Relaxed structures: BaCaAg2As2

In BaCaAg2As2, a fraction x of the As atoms was replaced by P. Every composition used one cell of 12 atoms with 4 of these sites, and the atoms and the lattice relaxed.

BaCaAg2As2 (C2/m), relaxed in r2SCAN:
{"group": "C2/m", "cell": {"a": 7.879, "b": 4.55, "c": 8.323, "beta": 90.01}, "sites": [["Ag", "4i", 0.1667, 0.5, 0.7113], ["As", "4i", 0.1666, 0.5, 0.2693], ["Ba", "2a", 0, 0, 0], ["Ca", "2c", 0, 0, 0.5]]}

BaCaAg2As2 (C2/m), relaxed in PBEsol:
{"group": "C2/m", "cell": {"a": 7.794, "b": 4.502, "c": 8.177, "beta": 90.02}, "sites": [["Ag", "4i", 0.1668, 0.5, 0.7101], ["As", "4i", 0.1666, 0.5, 0.2684], ["Ba", "2a", 0, 0, 0], ["Ca", "2c", 0, 0, 0.5]]}

BaCaAg2As2 (C2/m), relaxed in HISS+SOC:
{"group": "C2/m", "cell": {"a": 7.883, "b": 4.552, "c": 8.341, "beta": 90.0}, "sites": [["Ag", "4i", 0.1667, 0.5, 0.7128], ["As", "4i", 0.1668, 0.5, 0.2678], ["Ba", "2a", 0, 0, 0], ["Ca", "2c", 0, 0, 0.5]]}

Ba2Ca2Ag4As3P (Cm), relaxed in PBEsol:
{"group": "Cm", "cell": {"a": 18.088, "b": 4.466, "c": 7.736, "beta": 115.32}, "sites": [["Ag", "2a", 0.1433, 0, 0.8098], ["Ag", "2a", 0.1479, 0.5, 0.3146], ["Ag", "2a", 0.3566, 0, 0.6993], ["Ag", "2a", 0.3579, 0.5, 0.1825], ["As", "2a", 0.1327, 0.5, 0.9662], ["As", "2a", 0.1329, 0, 0.4661], ["As", "2a", 0.3636, 0.5, 0.5294], ["Ba", "2a", 0, 0, 0.002], ["Ba", "2a", 0.4993, 0, 0.4968], ["Ca", "2a", 0.2499, 0.5, 0.753], ["Ca", "2a", 0.2518, 0, 0.2482], ["P", "2a", 0.3641, 0, 0.0321]]}

Ba2Ca2Ag4As3P (Cm), relaxed in HISS+SOC:
{"group": "Cm", "cell": {"a": 18.397, "b": 4.519, "c": 7.829, "beta": 115.18}, "sites": [["Ag", "2a", 0.1421, 0, 0.8169], ["Ag", "2a", 0.1431, 0.5, 0.3011], ["Ag", "2a", 0.3549, 0, 0.6883], ["Ag", "2a", 0.3584, 0.5, 0.1918], ["As", "2a", 0.1346, 0, 0.4686], ["As", "2a", 0.3662, 0, 0.0331], ["As", "2a", 0.3663, 0.5, 0.5331], ["Ba", "2a", 0.0005, 0, 0.9985], ["Ba", "2a", 0.0012, 0.5, 0.5035], ["Ca", "2a", 0.2482, 0.5, 0.7513], ["Ca", "2a", 0.2501, 0, 0.2477], ["P", "2a", 0.1344, 0.5, 0.9663]]}

BaCaAg2AsP (C2/m), relaxed in PBEsol:
{"group": "C2/m", "cell": {"a": 18.073, "b": 4.428, "c": 7.673, "beta": 115.09}, "sites": [["Ag", "4i", 0.1058, 0, 0.4306], ["Ag", "4i", 0.1082, 0.5, 0.9509], ["As", "4i", 0.1154, 0, 0.7812], ["Ba", "4i", 0.2493, 0.5, 0.7449], ["Ca", "2a", 0, 0, 0], ["Ca", "2d", 0, 0.5, 0.5], ["P", "4i", 0.115, 0.5, 0.2833]]}

BaCaAg2AsP (C2/m), relaxed in HISS+SOC:
{"group": "C2/m", "cell": {"a": 18.348, "b": 4.485, "c": 7.771, "beta": 115.03}, "sites": [["Ag", "4i", 0.1066, 0, 0.432], ["Ag", "4i", 0.1088, 0.5, 0.9509], ["As", "4i", 0.1156, 0, 0.7817], ["Ba", "4i", 0.2493, 0.5, 0.7451], ["Ca", "2a", 0, 0, 0], ["Ca", "2d", 0, 0.5, 0.5], ["P", "4i", 0.1158, 0.5, 0.284]]}

Ba2Ca2Ag4AsP3 (Cm), relaxed in PBEsol:
{"group": "Cm", "cell": {"a": 18.04, "b": 4.394, "c": 7.612, "beta": 114.95}, "sites": [["Ag", "2a", 0.1407, 0.5, 0.3074], ["Ag", "2a", 0.1438, 0, 0.8103], ["Ag", "2a", 0.357, 0.5, 0.1996], ["Ag", "2a", 0.358, 0, 0.6825], ["As", "2a", 0.365, 0, 0.0306], ["Ba", "2a", 0.0007, 0, 0.9984], ["Ba", "2a", 0.0014, 0.5, 0.5034], ["Ca", "2a", 0.2482, 0, 0.2505], ["Ca", "2a", 0.25, 0.5, 0.7471], ["P", "2a", 0.135, 0, 0.4683], ["P", "2a", 0.1352, 0.5, 0.9686], ["P", "2a", 0.365, 0.5, 0.5332]]}

Ba2Ca2Ag4AsP3 (Cm), relaxed in HISS+SOC:
{"group": "Cm", "cell": {"a": 18.291, "b": 4.453, "c": 7.714, "beta": 114.94}, "sites": [["Ag", "2a", 0.1405, 0.5, 0.3071], ["Ag", "2a", 0.1433, 0, 0.8098], ["Ag", "2a", 0.3577, 0.5, 0.1998], ["Ag", "2a", 0.3585, 0, 0.6836], ["As", "2a", 0.3653, 0, 0.0312], ["Ba", "2a", 0.0007, 0, 0.9985], ["Ba", "2a", 0.0014, 0.5, 0.5033], ["Ca", "2a", 0.2482, 0, 0.2505], ["Ca", "2a", 0.2501, 0.5, 0.7473], ["P", "2a", 0.1344, 0.5, 0.9677], ["P", "2a", 0.1346, 0, 0.4676], ["P", "2a", 0.3654, 0.5, 0.5337]]}

BaCaAg2P2 (started in P-3m1), relaxed in HISS+SOC:
{"group": "C2/m", "cell": {"a": 7.655, "b": 4.42, "c": 8.274, "beta": 90.0}, "sites": [["Ag", "4i", 0.1667, 0.5, 0.7171], ["Ba", "2a", 0, 0, 0], ["Ca", "2c", 0, 0, 0.5], ["P", "4i", 0.1668, 0.5, 0.2694]]}
